Crystal record: Cu3Al4 (R-3m)

The starting structure is that of Al (Fm-3m), with 3/7 of the Al replaced by Cu in one ordered arrangement.

Method
r2SCAN: meta-GGA DFT (our DFT code), gave the structure
PBEsol: plane-wave DFT (our DFT code), relaxed for itself
PET-OMat-S: machine-learned potential, relaxed for itself
HISS: hybrid DFT (our DFT code), relaxed for itself

Computing times, on virtual CPUs of a shared AMD EPYC server
Method | k-points | One run
r2SCAN (our DFT code) | 14×14×14 | 62 s on 2 CPUs
r2SCAN (VASP) | 14×14×14 | not given
PBEsol (our DFT code) | 14×14×14 | 65 s on 1 CPU
r2SCAN+D3(BJ)-ATM (our DFT code) | 14×14×14 | 1.7 min on 1 CPU
HSE06 (our DFT code) | 13×13×13 | 52 s on 16 CPUs
HISS (our DFT code) | 13×13×13 | 37 s on 16 CPUs
PET-OMat-S | n/a | under 1 s on 1 CPU
One run is the wall time to compute the 7-atom cell from scratch, at fixed geometry with those k-points, plus any analysis of its bands, orbitals and charges, which differs between methods.

HISS tends to make a metal's bands too wide and its moments too large, so a GGA is often nearer to measurement. HISS is a doubly range-separated hybrid on PBE, with exact exchange only at middle range. The density of states is a broadened average over interpolated bands, and can be 20% or more from the value at the Fermi level itself.

Structure
data_Cu3Al4
_symmetry_space_group_name_H-M 'R-3m'
_symmetry_Int_Tables_number 166
_cell_length_a 2.784
_cell_length_b 2.784
_cell_length_c 42.98
_cell_angle_alpha 90
_cell_angle_beta 90
_cell_angle_gamma 120
loop_
_atom_site_label
_atom_site_fract_x
_atom_site_fract_y
_atom_site_fract_z
Al1 0 0 0.3598
Al2 0 0 0.2137
Cu1 0 0 0.0726
Cu2 0 0 0.5

Properties
Property | Method and value
Formation energy (eV/atom) | r2SCAN gives −0.107, PBEsol gives −0.104, PET-OMat-S gives −0.119
Bulk modulus (GPa) | PBEsol gives 114, PET-OMat-S gives 102
Density of states within 0.4 eV of E_F (states/eV per atom) | r2SCAN gives 0.30, PBEsol gives 0.32, HISS gives 0.25

Stability
At 0 K, PBEsol finds no imaginary vibration at the zone centre.